Relaxed structures: Na2PdH6

A uniaxial stress strained Na2PdH6 along [001]. Positive strain is tensile. Indices refer to the conventional cell of the ordered crystal (Fm-3m). The atoms and the rest of the lattice relaxed, so that the only stress is the imposed one.

Na2PdH6 (Fm-3m), relaxed in r2SCAN (our DFT code):
{"group": "Fm-3m", "cell": {"a": 7.268}, "sites": [["H", "24e", 0, 0, 0.2233], ["Na", "8c", 0.25, 0.25, 0.25], ["Pd", "4a", 0, 0, 0]]}

Na2PdH6 (Fm-3m), relaxed in r2SCAN+D3(BJ) (our DFT code):
{"group": "Fm-3m", "cell": {"a": 7.172}, "sites": [["H", "24e", 0, 0, 0.2261], ["Na", "8c", 0.25, 0.25, 0.25], ["Pd", "4a", 0, 0, 0]]}

Na2PdH6 (Fm-3m), relaxed in MS0 (VASP):
{"group": "Fm-3m", "cell": {"a": 7.236}, "sites": [["H", "24e", 0, 0, 0.2242], ["Na", "8c", 0.25, 0.25, 0.25], ["Pd", "4a", 0, 0, 0]]}

Na2PdH6 (Fm-3m), relaxed in optB88-vdW (CP2K):
{"group": "Fm-3m", "cell": {"a": 7.29}, "sites": [["H", "24e", 0, 0, 0.2258], ["Na", "8c", 0.25, 0.25, 0.25], ["Pd", "4a", 0, 0, 0]]}

Na2PdH6 (Fm-3m), +1% uniaxial strain along [001], relaxed in r2SCAN (our DFT code):
{"group": "I4/mmm", "cell": {"a": 5.127, "c": 7.341}, "sites": [["H", "4e", 0, 0, 0.2211], ["H", "8h", 0.2238, 0.2238, 0], ["Na", "4d", 0, 0.5, 0.25], ["Pd", "2a", 0, 0, 0]]}

Na2PdH6 (Fm-3m), +1% uniaxial strain along [001], relaxed in PBEsol (Quantum ESPRESSO):
{"group": "I4/mmm", "cell": {"a": 5.112, "c": 7.32}, "sites": [["H", "4e", 0, 0, 0.2228], ["H", "8h", 0.2256, 0.2256, 0], ["Na", "4d", 0, 0.5, 0.25], ["Pd", "2a", 0, 0, 0]]}

Na2PdH6 (Fm-3m), +1% uniaxial strain along [001], relaxed in r2SCAN+D3(BJ) (our DFT code):
{"group": "I4/mmm", "cell": {"a": 5.059, "c": 7.244}, "sites": [["H", "4e", 0, 0, 0.2239], ["H", "8h", 0.2267, 0.2267, 0], ["Na", "4d", 0, 0.5, 0.25], ["Pd", "2a", 0, 0, 0]]}

Na2PdH6 (Fm-3m), +1% uniaxial strain along [001], relaxed in MS0 (VASP):
{"group": "I4/mmm", "cell": {"a": 5.096, "c": 7.308}, "sites": [["H", "4e", 0, 0, 0.222], ["H", "8h", 0.2251, 0.2251, 0], ["Na", "4d", 0, 0.5, 0.25], ["Pd", "2a", 0, 0, 0]]}

Na2PdH6 (Fm-3m), +1% uniaxial strain along [001], relaxed in optB88-vdW (CP2K):
{"group": "I4/mmm", "cell": {"a": 5.142, "c": 7.363}, "sites": [["H", "4e", 0, 0, 0.2236], ["H", "8h", 0.2264, 0.2264, 0], ["Na", "4d", 0, 0.5, 0.25], ["Pd", "2a", 0, 0, 0]]}

Na2PdH6 (Fm-3m), +2% uniaxial strain along [001], relaxed in r2SCAN (our DFT code):
{"group": "I4/mmm", "cell": {"a": 5.116, "c": 7.414}, "sites": [["H", "4e", 0, 0, 0.219], ["H", "8h", 0.2244, 0.2244, 0], ["Na", "4d", 0, 0.5, 0.25], ["Pd", "2a", 0, 0, 0]]}

Na2PdH6 (Fm-3m), +2% uniaxial strain along [001], relaxed in PBEsol (Quantum ESPRESSO):
{"group": "I4/mmm", "cell": {"a": 5.101, "c": 7.393}, "sites": [["H", "4e", 0, 0, 0.2206], ["H", "8h", 0.2261, 0.2261, 0], ["Na", "4d", 0, 0.5, 0.25], ["Pd", "2a", 0, 0, 0]]}

Na2PdH6 (Fm-3m), +2% uniaxial strain along [001], relaxed in r2SCAN+D3(BJ) (our DFT code):
{"group": "I4/mmm", "cell": {"a": 5.047, "c": 7.316}, "sites": [["H", "4e", 0, 0, 0.2217], ["H", "8h", 0.2272, 0.2272, 0], ["Na", "4d", 0, 0.5, 0.25], ["Pd", "2a", 0, 0, 0]]}

Na2PdH6 (Fm-3m), +2% uniaxial strain along [001], relaxed in MS0 (VASP):
{"group": "I4/mmm", "cell": {"a": 5.086, "c": 7.381}, "sites": [["H", "4e", 0, 0, 0.2199], ["H", "8h", 0.2256, 0.2256, 0], ["Na", "4d", 0, 0.5, 0.25], ["Pd", "2a", 0, 0, 0]]}

Na2PdH6 (Fm-3m), +2% uniaxial strain along [001], relaxed in optB88-vdW (CP2K):
{"group": "I4/mmm", "cell": {"a": 5.131, "c": 7.436}, "sites": [["H", "4e", 0, 0, 0.2214], ["H", "8h", 0.2269, 0.2269, 0], ["Na", "4d", 0, 0.5, 0.25], ["Pd", "2a", 0, 0, 0]]}

Na2PdH6 (Fm-3m), +3% uniaxial strain along [001], relaxed in r2SCAN (our DFT code):
{"group": "I4/mmm", "cell": {"a": 5.105, "c": 7.486}, "sites": [["H", "4e", 0, 0, 0.2169], ["H", "8h", 0.2249, 0.2249, 0], ["Na", "4d", 0, 0.5, 0.25], ["Pd", "2a", 0, 0, 0]]}

Na2PdH6 (Fm-3m), +3% uniaxial strain along [001], relaxed in PBEsol (Quantum ESPRESSO):
{"group": "I4/mmm", "cell": {"a": 5.089, "c": 7.465}, "sites": [["H", "4e", 0, 0, 0.2185], ["H", "8h", 0.2267, 0.2267, 0], ["Na", "4d", 0, 0.5, 0.25], ["Pd", "2a", 0, 0, 0]]}

Na2PdH6 (Fm-3m), +3% uniaxial strain along [001], relaxed in r2SCAN+D3(BJ) (our DFT code):
{"group": "I4/mmm", "cell": {"a": 5.036, "c": 7.387}, "sites": [["H", "4e", 0, 0, 0.2196], ["H", "8h", 0.2278, 0.2278, 0], ["Na", "4d", 0, 0.5, 0.25], ["Pd", "2a", 0, 0, 0]]}

Na2PdH6 (Fm-3m), +3% uniaxial strain along [001], relaxed in MS0 (VASP):
{"group": "I4/mmm", "cell": {"a": 5.076, "c": 7.453}, "sites": [["H", "4e", 0, 0, 0.2178], ["H", "8h", 0.2261, 0.2261, 0], ["Na", "4d", 0, 0.5, 0.25], ["Pd", "2a", 0, 0, 0]]}

Na2PdH6 (Fm-3m), +3% uniaxial strain along [001], relaxed in optB88-vdW (CP2K):
{"group": "I4/mmm", "cell": {"a": 5.119, "c": 7.509}, "sites": [["H", "4e", 0, 0, 0.2193], ["H", "8h", 0.2274, 0.2274, 0], ["Na", "4d", 0, 0.5, 0.25], ["Pd", "2a", 0, 0, 0]]}

Na2PdH6 (Fm-3m), +3% uniaxial strain along [001], other dimensions held, relaxed in r2SCAN (our DFT code):
{"group": "I4/mmm", "cell": {"a": 5.139, "c": 7.486}, "sites": [["H", "4e", 0, 0, 0.217], ["H", "8h", 0.2234, 0.2234, 0], ["Na", "4d", 0, 0.5, 0.25], ["Pd", "2a", 0, 0, 0]]}

Na2PdH6 (Fm-3m), +3% uniaxial strain along [001], other dimensions held, relaxed in PBEsol (Quantum ESPRESSO):
{"group": "I4/mmm", "cell": {"a": 5.125, "c": 7.465}, "sites": [["H", "4e", 0, 0, 0.2186], ["H", "8h", 0.2251, 0.2251, 0], ["Na", "4d", 0, 0.5, 0.25], ["Pd", "2a", 0, 0, 0]]}

Na2PdH6 (Fm-3m), +3% uniaxial strain along [001], other dimensions held, relaxed in r2SCAN+D3(BJ) (our DFT code):
{"group": "I4/mmm", "cell": {"a": 5.072, "c": 7.387}, "sites": [["H", "4e", 0, 0, 0.2197], ["H", "8h", 0.2262, 0.2262, 0], ["Na", "4d", 0, 0.5, 0.25], ["Pd", "2a", 0, 0, 0]]}

Na2PdH6 (Fm-3m), +3% uniaxial strain along [001], other dimensions held, relaxed in MS0 (VASP):
{"group": "I4/mmm", "cell": {"a": 5.117, "c": 7.453}, "sites": [["H", "4e", 0, 0, 0.2179], ["H", "8h", 0.2244, 0.2244, 0], ["Na", "4d", 0, 0.5, 0.25], ["Pd", "2a", 0, 0, 0]]}

Na2PdH6 (Fm-3m), +3% uniaxial strain along [001], other dimensions held, relaxed in optB88-vdW (CP2K):
{"group": "I4/mmm", "cell": {"a": 5.155, "c": 7.509}, "sites": [["H", "4e", 0, 0, 0.2194], ["H", "8h", 0.2259, 0.2259, 0], ["Na", "4d", 0, 0.5, 0.25], ["Pd", "2a", 0, 0, 0]]}
